Computed properties of Sr3ZrHfSnO9 (Amm2)

Sr3ZrHfSnO9 was derived from Pb3ZrTi2O9 (Cmmm; itself made from PbTiO3 by substitution) by replacing Ti by Sn, then replacing Pb by Sr, then replacing 50% of the Sn by Hf in an ordered pattern.

Method
VASP relaxed the cell in PBEsol, with PBE PAW potentials (O, Sr_sv, Zr_sv, Sn_d, Hf_pv), a 520 eV cutoff, Gaussian smearing of 0.02 eV. That geometry also served for the hybrid HSE06@PBE (GPAW). A copy was also relaxed with the machine-learned potential MACE-MPA-0.

Computing times, on virtual CPUs of a shared server
Method | k-points | One run
PBEsol (VASP) | 5×5×7 | not given
r2SCAN (VASP) | 5×5×7 | not given
HSE06@PBE (GPAW) | 3×3×4 | 8.9 min on 8 CPUs
MACE-MPA-0 | n/a | under 1 s on 1 CPU
One run is the wall time to compute the 15-atom cell from scratch, at fixed geometry with those k-points, plus any analysis of its bands, orbitals and charges, which differs between methods.

A machine-learned potential finds that this structure, once disturbed, distorts and gains at least 15 meV per atom.

Structure
The crystal is orthorhombic (Amm2). Its primitive cell in fractional coordinates:
a, b, c = 9.147, 9.147, 4.11 Å; α, β, γ = 90°, 90°, 143.13°
O 0.1643 0.332 0.5
O 0.8317 0.1683 0
O 0.668 0.8357 0.5
O 0.4989 0.9992 0.5
O 0.1677 0.8323 0
O 0.0008 0.5011 0.5
O 0.8366 0.6687 0.5
O 0.4996 0.5004 0
O 0.3313 0.1634 0.5
Hf 0.8328 0.1672 0.5
Sn 0.1671 0.8329 0.5
Zr 0.5002 0.4998 0.5
Sr 0.0015 0.9985 0
Sr 0.3313 0.6687 0
Sr 0.6681 0.3319 0

Properties
Band gap (eV): PBEsol gives 3.92, HSE06@PBE gives 5.72
Formation energy (eV/atom): PBEsol gives −3.061, MACE-MPA-0 gives −3.076
Volume per atom (Å³): PBEsol gives 13.76, MACE-MPA-0 gives 14.27
Harmonic-mean electron mass (m_e): PBEsol gives 0.425

In PBEsol the gap is indirect; the valence edge is mainly O p. r2SCAN in the program VASP disagrees on the harmonic-mean electron mass, giving 0.887 m_e.

Stability
At 0 K, MACE-MPA-0 finds it unstable, with imaginary vibration at the zone centre (down to 86i cm⁻¹).